Relaxed structures from a DFT study of W on Al's site in AlAs (F-43m)

They can include metastable forms, forms that only their symmetry keeps from distorting, and reference structures, such as a clean host or a free molecule. Many lattices were held, and may come from another functional.

A supercell with the defect (31 Al, 32 As and 1 W atoms, charge +1, net moment 2 μB), relaxed in r2SCAN:
64
Lattice="0 11.3537 0 -11.3537 0 0 0 0 11.3537" pbc="T T T"
Al -5.676 0.001 0
W 0.001 0 0
Al -2.859 2.86 0.027
Al -5.676 5.677 0
Al 0 5.678 0
Al -8.494 8.495 0.027
As -9.931 1.423 1.424
As -4.267 1.42 1.42
As -7.096 4.258 1.424
As -1.42 4.266 1.42
As -9.934 7.087 1.421
As -4.259 7.095 1.424
As -7.088 9.933 1.421
As -1.424 9.93 1.424
Al -5.677 2.843 2.842
Al -8.511 5.677 2.842
Al -2.842 5.678 2.842
Al -5.676 8.512 2.842
Al -2.859 0.028 2.859
Al -0.027 2.86 2.859
Al -11.326 8.495 2.859
Al -8.494 11.327 2.859
As -7.096 1.423 4.259
As -1.42 1.42 4.267
As -9.931 4.258 4.259
As -4.259 4.258 4.259
As -7.095 7.095 4.259
As -1.424 7.095 4.259
As -9.934 9.933 4.267
As -4.259 9.93 4.259
Al -5.676 0 5.676
Al 0 0.001 5.676
Al -8.511 2.843 5.676
Al -2.842 2.843 5.677
Al -5.676 5.677 5.676
Al 0 5.677 5.676
Al -8.511 8.512 5.677
Al -2.842 8.512 5.676
As -9.934 1.42 7.088
As -4.259 1.423 7.096
As -7.095 4.258 7.095
As -1.424 4.258 7.096
As -9.931 7.095 7.096
As -4.259 7.095 7.095
As -7.096 9.93 7.096
As -1.421 9.933 7.088
Al -8.494 0.028 8.494
Al -5.676 2.843 8.511
Al -11.326 2.86 8.494
Al -8.511 5.678 8.511
Al -2.842 5.677 8.511
Al -5.677 8.512 8.511
Al -0.027 8.495 8.494
Al -2.859 11.327 8.494
As -7.088 1.42 9.934
As -1.424 1.423 9.931
As -9.934 4.266 9.934
As -4.259 4.258 9.931
As -7.096 7.095 9.931
As -1.421 7.087 9.934
As -9.931 9.93 9.931
As -4.267 9.933 9.934
Al -8.494 2.86 11.326
Al -2.859 8.495 11.326

A supercell with the defect (107 Al, 108 As and 1 W atoms, charge +1, net moment 2 μB), relaxed in r2SCAN:
216
Lattice="0 17.0306 0 -17.0306 0 0 0 0 17.0306" pbc="T T T"
Al -11.341 0 0
Al -5.69 0 0
Al -8.515 2.841 0
Al -2.862 2.862 0.03
Al -5.679 5.68 0.004
Al 0 5.69 0
Al -14.189 8.515 0
Al -8.515 8.516 0
Al -2.841 8.515 0
Al 0 11.341 0
Al -11.351 11.351 0.004
Al -14.169 14.168 0.03
Al -8.515 14.189 0
As -15.607 1.424 1.425
As -9.931 1.42 1.42
As -4.271 1.42 1.421
As -12.772 4.259 1.423
As -7.098 4.259 1.42
As -1.421 4.271 1.421
As -15.611 7.099 1.42
As -9.935 7.096 1.419
As -4.26 7.098 1.42
As -12.771 9.932 1.42
As -7.095 9.935 1.419
As -1.42 9.931 1.42
As -15.611 12.759 1.421
As -9.933 12.771 1.42
As -4.258 12.772 1.424
As -12.76 15.61 1.421
As -7.1 15.61 1.42
As -1.42 15.61 1.42
Al -8.515 0 2.841
Al -11.348 2.838 2.838
Al -5.686 2.845 2.846
Al -14.192 5.683 2.838
Al -8.516 5.679 2.84
Al -2.846 5.686 2.846
Al -11.351 8.514 2.84
Al -5.679 8.516 2.84
Al 0 8.515 2.841
Al -14.185 11.344 2.846
Al -2.838 11.348 2.838
Al -8.514 11.352 2.84
Al -11.344 14.185 2.846
Al -5.682 14.192 2.838
Al -2.861 0.029 2.861
Al -0.03 2.862 2.862
Al -17.002 14.17 2.861
Al -14.169 17 2.862
As -12.772 1.424 4.259
As -7.098 1.419 4.26
As -1.421 1.42 4.271
As -15.607 4.259 4.259
As -9.935 4.258 4.258
As -4.259 4.259 4.259
As -12.773 7.096 4.258
As -7.097 7.097 4.258
As -1.42 7.098 4.26
As -15.612 9.932 4.26
As -9.934 9.934 4.258
As -4.258 9.935 4.258
As -12.772 12.771 4.259
As -7.096 12.772 4.258
As -1.424 12.772 4.258
As -15.611 15.609 4.271
As -9.933 15.611 4.26
As -4.258 15.607 4.258
Al -5.679 0.003 5.679
Al 0 0 5.69
Al -14.192 2.838 5.683
Al -8.516 2.84 5.679
Al -2.846 2.846 5.686
Al -11.353 5.678 5.678
Al -5.679 5.679 5.679
Al -0.004 5.68 5.679
Al -14.191 8.515 5.679
Al -8.515 8.515 5.678
Al -2.84 8.516 5.679
Al -17.027 11.352 5.679
Al -11.351 11.352 5.679
Al -5.678 11.353 5.678
Al -14.185 14.185 5.686
Al -8.514 14.191 5.679
Al -2.838 14.192 5.682
Al -11.351 17.027 5.679
As -15.611 1.42 7.099
As -9.935 1.42 7.096
As -4.26 1.419 7.098
As -12.773 4.258 7.096
As -7.097 4.258 7.097
As -1.42 4.259 7.098
As -15.611 7.096 7.096
As -9.935 7.096 7.096
As -4.258 7.097 7.097
As -12.772 9.934 7.097
As -7.096 9.934 7.096
As -1.419 9.935 7.095
As -15.612 12.771 7.098
As -9.934 12.772 7.097
As -4.258 12.772 7.096
As -12.771 15.611 7.098
As -7.095 15.611 7.095
As -1.42 15.61 7.1
Al -14.189 0 8.515
Al -8.515 0 8.515
Al -2.841 0 8.515
Al -11.352 2.84 8.515
Al -5.679 2.84 8.516
Al 0 2.841 8.515
Al -14.19 5.679 8.515
Al -8.515 5.678 8.515
Al -2.84 5.679 8.516
Al -11.352 8.515 8.515
Al -5.678 8.515 8.515
Al 0 8.516 8.515
Al -14.191 11.352 8.516
Al -8.515 11.353 8.515
Al -2.84 11.352 8.514
Al -11.351 14.191 8.516
Al -5.679 14.191 8.514
Al 0 14.189 8.515
As -12.771 1.419 9.933
As -7.096 1.42 9.935
As -1.42 1.42 9.931
As -15.611 4.259 9.933
As -9.934 4.258 9.934
As -4.258 4.258 9.935
As -12.772 7.097 9.934
As -7.096 7.096 9.935
As -1.419 7.096 9.935
As -15.611 9.935 9.935
As -9.935 9.934 9.935
As -4.258 9.934 9.934
As -12.773 12.773 9.935
As -7.097 12.772 9.934
As -1.42 12.771 9.933
As -15.611 15.611 9.931
As -9.935 15.611 9.935
As -4.26 15.611 9.933
Al 0 0 11.341
Al -14.185 2.846 11.344
Al -2.838 2.838 11.348
Al -14.192 14.193 11.348
Al -2.846 14.185 11.344
Al -11.351 0.004 11.351
Al -8.515 2.84 11.352
Al -17.027 5.68 11.351
Al -11.351 5.679 11.351
Al -5.678 5.678 11.353
Al -14.19 8.516 11.352
Al -8.515 8.515 11.352
Al -2.84 8.514 11.351
Al -11.353 11.353 11.353
Al -5.679 11.352 11.351
Al -0.004 11.351 11.351
Al -8.516 14.191 11.351
Al -5.679 17.027 11.351
As -15.61 1.421 12.76
As -9.933 1.419 12.771
As -4.259 1.424 12.772
As -12.771 4.259 12.771
As -7.096 4.258 12.773
As -1.423 4.259 12.772
As -15.611 7.098 12.771
As -9.934 7.097 12.772
As -4.258 7.095 12.773
As -12.773 9.935 12.773
As -7.097 9.934 12.772
As -1.42 9.932 12.771
As -15.607 12.772 12.772
As -9.935 12.773 12.773
As -4.259 12.771 12.772
As -12.772 15.607 12.772
As -7.098 15.611 12.771
As -1.421 15.61 12.76
Al -14.168 0.029 14.168
Al -8.515 0 14.189
Al -11.344 2.846 14.185
Al -5.683 2.838 14.192
Al -17.002 2.862 14.168
Al -14.185 5.686 14.185
Al -8.515 5.679 14.19
Al -2.838 5.683 14.192
Al -11.352 8.516 14.19
Al -5.679 8.515 14.191
Al 0 8.515 14.189
Al -14.192 11.348 14.192
Al -2.846 11.344 14.185
Al -8.516 11.352 14.191
Al -11.348 14.193 14.192
Al -5.686 14.185 14.185
Al -0.03 14.168 14.169
Al -2.862 17 14.169
As -12.76 1.421 15.61
As -7.099 1.42 15.611
As -1.425 1.424 15.607
As -15.61 4.27 15.61
As -9.933 4.259 15.611
As -4.259 4.259 15.607
As -12.771 7.098 15.611
As -7.096 7.096 15.611
As -1.42 7.099 15.611
As -15.611 9.931 15.611
As -9.935 9.935 15.611
As -4.26 9.932 15.612
As -12.772 12.772 15.607
As -7.098 12.771 15.612
As -1.421 12.759 15.61
As -15.607 15.605 15.607
As -9.931 15.611 15.611
As -4.271 15.609 15.611
W -17.027 0.003 17.028
Al -14.168 2.862 17.002
Al -11.351 5.68 17.027
Al -5.679 11.352 17.027
Al -2.861 14.17 17.002

A supercell with the defect (31 Al, 32 As and 1 W atoms, charge +1, net moment 2 μB), relaxed in HSE06 with r2SCAN's correction to the forces for the k-mesh:
64
Lattice="0 11.3524 0 -11.3524 0 0 0 0 11.3524" pbc="T T T"
Al -5.676 0.001 0
W 0.001 0 -0.001
Al -2.858 2.859 0.028
Al -5.676 5.677 -0.001
Al 0 5.677 -0.001
Al -8.493 8.494 0.028
As -9.931 1.422 1.423
As -4.267 1.42 1.421
As -7.096 4.257 1.423
As -1.421 4.266 1.421
As -9.933 7.086 1.421
As -4.258 7.094 1.423
As -7.086 9.932 1.421
As -1.423 9.93 1.423
Al -5.677 2.842 2.841
Al -8.51 5.676 2.841
Al -2.841 5.678 2.841
Al -5.675 8.511 2.841
Al -2.858 0.028 2.858
Al -0.028 2.859 2.858
Al -11.324 8.494 2.858
Al -8.493 11.325 2.859
As -7.096 1.423 4.258
As -1.421 1.42 4.267
As -9.93 4.257 4.258
As -4.259 4.258 4.259
As -7.095 7.094 4.259
As -1.423 7.094 4.258
As -9.933 9.932 4.267
As -4.258 9.929 4.258
Al -5.676 0.001 5.676
Al 0 0.001 5.676
Al -8.51 2.842 5.675
Al -2.841 2.842 5.677
Al -5.676 5.677 5.676
Al 0.001 5.677 5.676
Al -8.51 8.511 5.677
Al -2.841 8.511 5.675
As -9.933 1.42 7.087
As -4.258 1.423 7.096
As -7.095 4.258 7.095
As -1.423 4.257 7.095
As -9.93 7.095 7.096
As -4.259 7.094 7.095
As -7.095 9.929 7.095
As -1.421 9.932 7.086
Al -8.493 0.029 8.493
Al -5.675 2.842 8.51
Al -11.324 2.86 8.493
Al -8.51 5.678 8.51
Al -2.841 5.676 8.51
Al -5.677 8.511 8.51
Al -0.028 8.494 8.493
Al -2.858 11.325 8.493
As -7.087 1.42 9.933
As -1.422 1.421 9.931
As -9.933 4.266 9.933
As -4.257 4.257 9.93
As -7.096 7.095 9.93
As -1.421 7.086 9.933
As -9.931 9.93 9.931
As -4.267 9.932 9.933
Al -8.493 2.86 11.324
Al -2.858 8.494 11.324

A supercell with the defect (31 Al, 32 As and 1 W atoms, charge +1, net moment 2 μB), relaxed in PBEsol with r2SCAN's correction to the forces for the k-mesh:
64
Lattice="0 11.3638 0 -11.3638 0 0 0 0 11.3638" pbc="T T T"
Al -2.857 2.86 0.026
Al -5.682 5.682 0
Al -8.504 8.507 0.026
W -0.002 11.361 0.002
As -9.952 1.411 1.411
As -4.271 1.421 1.421
As -7.104 4.26 1.426
As -1.421 4.271 1.421
As -9.943 7.093 1.421
As -4.262 7.102 1.426
As -7.093 9.943 1.421
As -1.414 9.949 1.414
Al -5.682 2.844 2.844
Al -8.52 5.682 2.844
Al -2.844 5.682 2.844
Al -5.682 8.52 2.844
Al -2.86 0.03 2.86
Al -0.026 2.86 2.857
Al -11.334 8.503 2.861
Al -8.504 11.338 2.857
As -7.103 1.424 4.262
As -1.421 1.421 4.271
As -9.94 4.26 4.262
As -4.263 4.262 4.263
As -7.102 7.1 4.263
As -1.426 7.102 4.262
As -9.943 9.943 4.271
As -4.262 9.938 4.262
Al -5.682 0 5.682
Al 0.001 0.001 5.681
Al -8.519 2.845 5.681
Al -2.844 2.844 5.682
Al -5.682 5.682 5.682
Al 0 5.682 5.682
Al -8.52 8.52 5.682
Al -2.844 8.52 5.682
As -9.943 1.421 7.093
As -4.262 1.424 7.103
As -7.101 4.262 7.102
As -1.426 4.26 7.104
As -9.94 7.102 7.103
As -4.263 7.1 7.102
As -7.104 9.938 7.104
As -1.421 9.943 7.093
Al -8.503 0.028 8.503
Al -5.681 2.845 8.519
Al -11.336 2.86 8.504
Al -8.519 5.683 8.519
Al -2.844 5.682 8.52
Al -5.682 8.52 8.52
Al -0.026 8.507 8.504
Al -2.857 11.338 8.504
As -7.093 1.421 9.943
As -9.943 4.271 9.943
As -4.262 4.26 9.94
As -7.103 7.102 9.94
As -1.421 7.093 9.943
As -4.271 9.943 9.943
As -1.411 1.411 9.952
As -9.952 9.953 9.952
Al -8.504 2.86 11.336
Al -2.861 8.503 11.334
Al -5.681 0.001 11.363
Al -11.363 5.683 11.363
